Relaxed structures: HfTaN2

Films of HfTaN2 with (11-20) faces were cut to different thicknesses. Each has the bulk's composition, and bare surfaces. The in-plane lattice was held at the bulk's, and all atoms relaxed.

HfTaN2 (P-6m2), relaxed in r2SCAN (VASP):
{"group": "P-6m2", "cell": {"a": 3.027, "c": 5.557}, "sites": [["Hf", "1f", "2/3", "1/3", 0.5], ["N", "2g", 0, 0, 0.2422], ["Ta", "1c", "1/3", "2/3", 0]]}

The (11-20) surface of HfTaN2 (P-6m2), 4.5 Å film, relaxed in r2SCAN (VASP):
12
Lattice="5.5574 0 0 0 5.2437 0 0 0 16.0155" pbc="T T F"
Hf 2.779 4.101 6.527
Ta 0 1.178 6.628
N 1.358 2.607 6.571
N 4.199 2.607 6.571
Hf 2.779 1.653 8.008
Ta 0 3.628 8.008
N 1.386 5.219 8.008
N 4.171 5.219 8.008
Ta 0 1.178 9.387
N 1.358 2.607 9.444
N 4.199 2.607 9.444
Hf 2.779 4.101 9.488

The (11-20) surface of HfTaN2 (P-6m2), 6.0 Å film, relaxed in r2SCAN (VASP):
16
Lattice="5.5574 0 0 0 5.2437 0 0 0 17.5232" pbc="T T F"
Hf 2.779 4.11 6.519
Ta 0 1.153 6.631
N 1.351 2.612 6.582
N 4.206 2.612 6.582
N 1.358 5.237 7.925
N 4.2 5.237 7.925
Hf 2.779 1.69 7.981
Ta 0 3.568 7.989
Ta 0 0.947 9.534
Hf 2.779 4.312 9.542
N 1.358 2.615 9.598
N 4.2 2.615 9.598
Ta 0 3.775 10.892
N 1.351 5.234 10.942
N 4.206 5.234 10.942
Hf 2.779 1.488 11.004

The (11-20) surface of HfTaN2 (P-6m2), 7.5 Å film, relaxed in r2SCAN (VASP):
20
Lattice="5.5574 0 0 0 5.2437 0 0 0 19.031" pbc="T T F"
Hf 2.779 4.119 6.5
Ta 0 1.138 6.612
N 1.34 2.624 6.583
N 4.217 2.624 6.583
N 1.35 0 7.933
N 4.207 0 7.933
Hf 2.779 1.699 7.936
Ta 0 3.561 8.022
Ta 0 0.897 9.515
N 1.349 2.617 9.515
N 4.208 2.617 9.515
Hf 2.779 4.288 9.515
Ta 0 3.561 11.009
N 1.35 0 11.097
N 4.207 0 11.097
Hf 2.779 1.699 11.095
Ta 0 1.138 12.419
N 1.34 2.624 12.448
N 4.217 2.624 12.448
Hf 2.779 4.119 12.531

The (11-20) surface of HfTaN2 (P-6m2), 9.0 Å film, relaxed in r2SCAN (VASP):
24
Lattice="5.5574 0 0 0 5.2437 0 0 0 20.5387" pbc="T T F"
Hf 2.779 4.109 6.481
Ta 0 1.132 6.62
N 1.345 2.616 6.566
N 4.212 2.616 6.566
N 1.356 0.002 7.934
N 4.202 0.002 7.934
Hf 2.779 1.708 7.944
Ta 0 3.555 8.004
Ta 0 0.895 9.528
N 1.348 2.629 9.525
N 4.209 2.629 9.525
Hf 2.779 4.326 9.473
N 1.348 0.007 11.014
N 4.209 0.007 11.014
Ta 0 3.517 11.011
Hf 2.779 1.704 11.065
Ta 0 0.933 12.535
N 1.356 2.624 12.605
N 4.202 2.624 12.605
Hf 2.779 4.33 12.595
Ta 0 3.754 13.919
N 1.345 5.237 13.973
N 4.212 5.237 13.973
Hf 2.779 1.487 14.057
